Relaxed structures: SiC2N4

Biaxial strain was applied to SiC2N4 in the (111) plane. Positive strain is tensile. The atoms and the rest of the lattice relaxed, so that the only stress is the imposed one.

SiC2N4 (Pn-3m), relaxed in HSE06 (VASP):
{"group": "Pn-3m", "origin": 2, "cell": {"a": 6.635}, "sites": [["C", "4c", 0, 0, 0.5], ["N", "8e", 0.1043, 0.1043, 0.3957], ["Si", "2a", 0.25, 0.25, 0.25]]}

SiC2N4 (Pn-3m), relaxed in r2SCAN+rVV10 (VASP):
{"group": "Pn-3m", "origin": 2, "cell": {"a": 6.639}, "sites": [["C", "4c", 0, 0, 0.5], ["N", "8e", 0.1045, 0.1045, 0.3955], ["Si", "2a", 0.25, 0.25, 0.25]]}

SiC2N4 (Pn-3m), +1.2% biaxial strain in the (111) plane, relaxed in HSE06 (VASP):
{"group": "R-3m", "cell": {"a": 9.496, "c": 11.168}, "sites": [["C", "3a", 0, 0, 0], ["C", "9e", 0, 0.5, 0], ["N", "6c", 0, 0, 0.1074], ["N", "18h", 0.0958, 0.1917, 0.3079], ["Si", "6c", 0, 0, 0.2574]]}

SiC2N4 (Pn-3m), +1.2% biaxial strain in the (111) plane, relaxed in PBEsol (VASP):
{"group": "R-3m", "cell": {"a": 9.546, "c": 11.224}, "sites": [["C", "3a", 0, 0, 0], ["C", "9e", 0, 0.5, 0], ["N", "6c", 0, 0, 0.1076], ["N", "18h", 0.0957, 0.1913, 0.308], ["Si", "6c", 0, 0, 0.2574]]}

SiC2N4 (Pn-3m), +1.2% biaxial strain in the (111) plane, relaxed in r2SCAN (VASP):
{"group": "R-3m", "cell": {"a": 9.507, "c": 11.14}, "sites": [["C", "3a", 0, 0, 0], ["C", "9e", 0, 0.5, 0], ["N", "6c", 0, 0, 0.1079], ["N", "18h", 0.0955, 0.191, 0.3095], ["Si", "6c", 0, 0, 0.2583]]}

SiC2N4 (Pn-3m), +1.2% biaxial strain in the (111) plane, relaxed in r2SCAN+rVV10 (VASP):
{"group": "R-3m", "cell": {"a": 9.501, "c": 11.092}, "sites": [["C", "3a", 0, 0, 0], ["C", "9e", 0, 0.5, 0], ["N", "6c", 0, 0, 0.1084], ["N", "18h", 0.0953, 0.1905, 0.311], ["Si", "6c", 0, 0, 0.2593]]}

SiC2N4 (Pn-3m), +2.4% biaxial strain in the (111) plane, relaxed in HSE06 (VASP):
{"group": "R-3m", "cell": {"a": 9.609, "c": 10.702}, "sites": [["C", "3a", 0, 0, 0], ["C", "9e", 0, 0.5, 0], ["N", "6c", 0, 0, 0.1121], ["N", "18h", 0.0949, 0.1898, 0.3218], ["Si", "6c", 0, 0, 0.2688]]}

SiC2N4 (Pn-3m), +2.4% biaxial strain in the (111) plane, relaxed in PBEsol (VASP):
{"group": "R-3m", "cell": {"a": 9.659, "c": 10.756}, "sites": [["C", "3a", 0, 0, 0], ["C", "9e", 0, 0.5, 0], ["N", "6c", 0, 0, 0.1124], ["N", "18h", 0.0947, 0.1895, 0.3218], ["Si", "6c", 0, 0, 0.2689]]}

SiC2N4 (Pn-3m), +2.4% biaxial strain in the (111) plane, relaxed in r2SCAN (VASP):
{"group": "R-3m", "cell": {"a": 9.619, "c": 10.435}, "sites": [["C", "3a", 0, 0, 0], ["C", "9e", 0, 0.5, 0], ["N", "6c", 0, 0, 0.1153], ["N", "18h", 0.0944, 0.1888, 0.3315], ["Si", "6c", 0, 0, 0.2761]]}

SiC2N4 (Pn-3m), +2.4% biaxial strain in the (111) plane, relaxed in r2SCAN+rVV10 (VASP):
{"group": "R-3m", "cell": {"a": 9.614, "c": 10.184}, "sites": [["C", "3a", 0, 0, 0], ["C", "9e", 0, 0.5, 0], ["N", "6c", 0, 0, 0.1181], ["N", "18h", 0.0944, 0.1889, 0.3399], ["Si", "6c", 0, 0, 0.2829]]}

SiC2N4 (Pn-3m), +3.6% biaxial strain in the (111) plane, relaxed in HSE06 (VASP):
{"group": "R-3m", "cell": {"a": 9.722, "c": 10.42}, "sites": [["C", "3a", 0, 0, 0], ["C", "9e", 0, 0.5, 0], ["N", "6c", 0, 0, 0.1151], ["N", "18h", 0.0951, 0.1902, 0.3287], ["Si", "6c", 0, 0, 0.2763]]}

SiC2N4 (Pn-3m), +3.6% biaxial strain in the (111) plane, relaxed in PBEsol (VASP):
{"group": "R-3m", "cell": {"a": 9.773, "c": 10.442}, "sites": [["C", "3a", 0, 0, 0], ["C", "9e", 0, 0.5, 0], ["N", "6c", 0, 0, 0.1157], ["N", "18h", 0.0949, 0.1899, 0.3296], ["Si", "6c", 0, 0, 0.2771]]}

SiC2N4 (Pn-3m), +3.6% biaxial strain in the (111) plane, relaxed in r2SCAN (VASP):
{"group": "R-3m", "cell": {"a": 9.732, "c": 10.274}, "sites": [["C", "3a", 0, 0, 0], ["C", "9e", 0, 0.5, 0], ["N", "6c", 0, 0, 0.1171], ["N", "18h", 0.0949, 0.1898, 0.3341], ["Si", "6c", 0, 0, 0.2805]]}

SiC2N4 (Pn-3m), +3.6% biaxial strain in the (111) plane, relaxed in r2SCAN+rVV10 (VASP):
{"group": "R-3m", "cell": {"a": 9.726, "c": 10.151}, "sites": [["C", "3a", 0, 0, 0], ["C", "9e", 0, 0.5, 0], ["N", "6c", 0, 0, 0.1185], ["N", "18h", 0.0949, 0.1898, 0.3381], ["Si", "6c", 0, 0, 0.2838]]}

SiC2N4 (Pn-3m), +3.6% biaxial strain in the (111) plane, other dimensions held, relaxed in HSE06 (VASP):
{"group": "R-3m", "cell": {"a": 9.722, "c": 11.493}, "sites": [["C", "3a", 0, 0, 0], ["C", "9e", 0, 0.5, 0], ["N", "6c", 0, 0, 0.1056], ["N", "18h", 0.0972, 0.1943, 0.3042], ["Si", "6c", 0, 0, 0.2553]]}

SiC2N4 (Pn-3m), +3.6% biaxial strain in the (111) plane, other dimensions held, relaxed in PBEsol (VASP):
{"group": "R-3m", "cell": {"a": 9.773, "c": 11.553}, "sites": [["C", "3a", 0, 0, 0], ["C", "9e", 0, 0.5, 0], ["N", "6c", 0, 0, 0.1059], ["N", "18h", 0.097, 0.194, 0.3041], ["Si", "6c", 0, 0, 0.2553]]}

SiC2N4 (Pn-3m), +3.6% biaxial strain in the (111) plane, other dimensions held, relaxed in r2SCAN (VASP):
{"group": "R-3m", "cell": {"a": 9.732, "c": 11.505}, "sites": [["C", "3a", 0, 0, 0], ["C", "9e", 0, 0.5, 0], ["N", "6c", 0, 0, 0.1058], ["N", "18h", 0.097, 0.194, 0.3044], ["Si", "6c", 0, 0, 0.2554]]}

SiC2N4 (Pn-3m), +3.6% biaxial strain in the (111) plane, other dimensions held, relaxed in r2SCAN+rVV10 (VASP):
{"group": "R-3m", "cell": {"a": 9.726, "c": 11.498}, "sites": [["C", "3a", 0, 0, 0], ["C", "9e", 0, 0.5, 0], ["N", "6c", 0, 0, 0.1059], ["N", "18h", 0.0969, 0.1939, 0.3045], ["Si", "6c", 0, 0, 0.2554]]}
